Relaxed structures: ZrMoCN

A uniaxial stress strained ZrMoCN along [0001]. Positive strain is tensile. The atoms and the rest of the lattice relaxed, so that the only stress is the imposed one.

ZrMoCN (P3m1), unstable to distortion according to a learned potential, relaxed in r2SCAN (VASP):
{"group": "P3m1", "cell": {"a": 3.099, "c": 5.63}, "sites": [["C", "1a", 0, 0, 0.7716], ["Mo", "1c", "2/3", "1/3", 0.9926], ["N", "1b", "1/3", "2/3", 0.2406], ["Zr", "1c", "2/3", "1/3", 0.4951]]}

ZrMoCN (P3m1), unstable to distortion according to a learned potential, relaxed in LDA (CP2K):
{"group": "P3m1", "cell": {"a": 3.008, "c": 5.694}, "sites": [["C", "1a", 0, 0, 0.7716], ["Mo", "1c", "2/3", "1/3", 0.9973], ["N", "1b", "1/3", "2/3", 0.2345], ["Zr", "1c", "2/3", "1/3", 0.4966]]}

ZrMoCN (P3m1), -3% uniaxial strain along [0001], relaxed in r2SCAN (VASP):
{"group": "P3m1", "cell": {"a": 3.148, "c": 5.461}, "sites": [["C", "1a", 0, 0, 0.7714], ["Mo", "1c", "2/3", "1/3", 0.9896], ["N", "1b", "1/3", "2/3", 0.2453], ["Zr", "1c", "2/3", "1/3", 0.4937]]}

ZrMoCN (P3m1), -3% uniaxial strain along [0001], relaxed in PBEsol (VASP):
{"group": "P3m1", "cell": {"a": 3.068, "c": 5.559}, "sites": [["C", "1a", 0, 0, 0.7713], ["Mo", "1c", "2/3", "1/3", 0.996], ["N", "1b", "1/3", "2/3", 0.2366], ["Zr", "1c", "2/3", "1/3", 0.4961]]}

ZrMoCN (P3m1), -3% uniaxial strain along [0001], relaxed in LDA (CP2K):
{"group": "P3m1", "cell": {"a": 3.051, "c": 5.523}, "sites": [["C", "1a", 0, 0, 0.7705], ["Mo", "1c", "2/3", "1/3", 0.996], ["N", "1b", "1/3", "2/3", 0.2374], ["Zr", "1c", "2/3", "1/3", 0.4961]]}

ZrMoCN (P3m1), -1.5% uniaxial strain along [0001], relaxed in r2SCAN (VASP):
{"group": "P3m1", "cell": {"a": 3.127, "c": 5.546}, "sites": [["C", "1a", 0, 0, 0.7716], ["Mo", "1c", "2/3", "1/3", 0.9907], ["N", "1b", "1/3", "2/3", 0.2434], ["Zr", "1c", "2/3", "1/3", 0.4943]]}

ZrMoCN (P3m1), -1.5% uniaxial strain along [0001], relaxed in PBEsol (VASP):
{"group": "P3m1", "cell": {"a": 3.046, "c": 5.645}, "sites": [["C", "1a", 0, 0, 0.7716], ["Mo", "1c", "2/3", "1/3", 0.9967], ["N", "1b", "1/3", "2/3", 0.2352], ["Zr", "1c", "2/3", "1/3", 0.4965]]}

ZrMoCN (P3m1), -1.5% uniaxial strain along [0001], relaxed in LDA (CP2K):
{"group": "P3m1", "cell": {"a": 3.028, "c": 5.608}, "sites": [["C", "1a", 0, 0, 0.771], ["Mo", "1c", "2/3", "1/3", 0.9968], ["N", "1b", "1/3", "2/3", 0.2359], ["Zr", "1c", "2/3", "1/3", 0.4964]]}

ZrMoCN (P3m1), +1.5% uniaxial strain along [0001], relaxed in r2SCAN (VASP):
{"group": "P3m1", "cell": {"a": 3.076, "c": 5.714}, "sites": [["C", "1a", 0, 0, 0.7721], ["Mo", "1c", "2/3", "1/3", 0.9939], ["N", "1b", "1/3", "2/3", 0.2384], ["Zr", "1c", "2/3", "1/3", 0.4957]]}

ZrMoCN (P3m1), +1.5% uniaxial strain along [0001], relaxed in PBEsol (VASP):
{"group": "P3m1", "cell": {"a": 3.006, "c": 5.817}, "sites": [["C", "1a", 0, 0, 0.7733], ["Mo", "1c", "2/3", "1/3", 0.9976], ["N", "1b", "1/3", "2/3", 0.2325], ["Zr", "1c", "2/3", "1/3", 0.4967]]}

ZrMoCN (P3m1), +1.5% uniaxial strain along [0001], relaxed in LDA (CP2K):
{"group": "P3m1", "cell": {"a": 2.989, "c": 5.779}, "sites": [["C", "1a", 0, 0, 0.7725], ["Mo", "1c", "2/3", "1/3", 0.9976], ["N", "1b", "1/3", "2/3", 0.2334], ["Zr", "1c", "2/3", "1/3", 0.4965]]}

ZrMoCN (P3m1), +3% uniaxial strain along [0001], relaxed in r2SCAN (VASP):
{"group": "P3m1", "cell": {"a": 3.054, "c": 5.799}, "sites": [["C", "1a", 0, 0, 0.7729], ["Mo", "1c", "2/3", "1/3", 0.9947], ["N", "1b", "1/3", "2/3", 0.2363], ["Zr", "1c", "2/3", "1/3", 0.496]]}

ZrMoCN (P3m1), +3% uniaxial strain along [0001], relaxed in PBEsol (VASP):
{"group": "P3m1", "cell": {"a": 2.99, "c": 5.903}, "sites": [["C", "1a", 0, 0, 0.7742], ["Mo", "1c", "2/3", "1/3", 0.9978], ["N", "1b", "1/3", "2/3", 0.2315], ["Zr", "1c", "2/3", "1/3", 0.4966]]}

ZrMoCN (P3m1), +3% uniaxial strain along [0001], relaxed in LDA (CP2K):
{"group": "P3m1", "cell": {"a": 2.973, "c": 5.865}, "sites": [["C", "1a", 0, 0, 0.7733], ["Mo", "1c", "2/3", "1/3", 0.9978], ["N", "1b", "1/3", "2/3", 0.2324], ["Zr", "1c", "2/3", "1/3", 0.4965]]}

ZrMoCN (P3m1), +3% uniaxial strain along [0001], other dimensions held, relaxed in r2SCAN (VASP):
{"group": "P3m1", "cell": {"a": 3.099, "c": 5.799}, "sites": [["C", "1a", 0, 0, 0.773], ["Mo", "1c", "2/3", "1/3", 0.9929], ["N", "1b", "1/3", "2/3", 0.239], ["Zr", "1c", "2/3", "1/3", 0.4951]]}

ZrMoCN (P3m1), +3% uniaxial strain along [0001], other dimensions held, relaxed in PBEsol (VASP):
{"group": "P3m1", "cell": {"a": 3.025, "c": 5.903}, "sites": [["C", "1a", 0, 0, 0.7744], ["Mo", "1c", "2/3", "1/3", 0.9972], ["N", "1b", "1/3", "2/3", 0.232], ["Zr", "1c", "2/3", "1/3", 0.4964]]}

ZrMoCN (P3m1), +3% uniaxial strain along [0001], other dimensions held, relaxed in LDA (CP2K):
{"group": "P3m1", "cell": {"a": 3.008, "c": 5.865}, "sites": [["C", "1a", 0, 0, 0.7736], ["Mo", "1c", "2/3", "1/3", 0.9973], ["N", "1b", "1/3", "2/3", 0.2329], ["Zr", "1c", "2/3", "1/3", 0.4963]]}
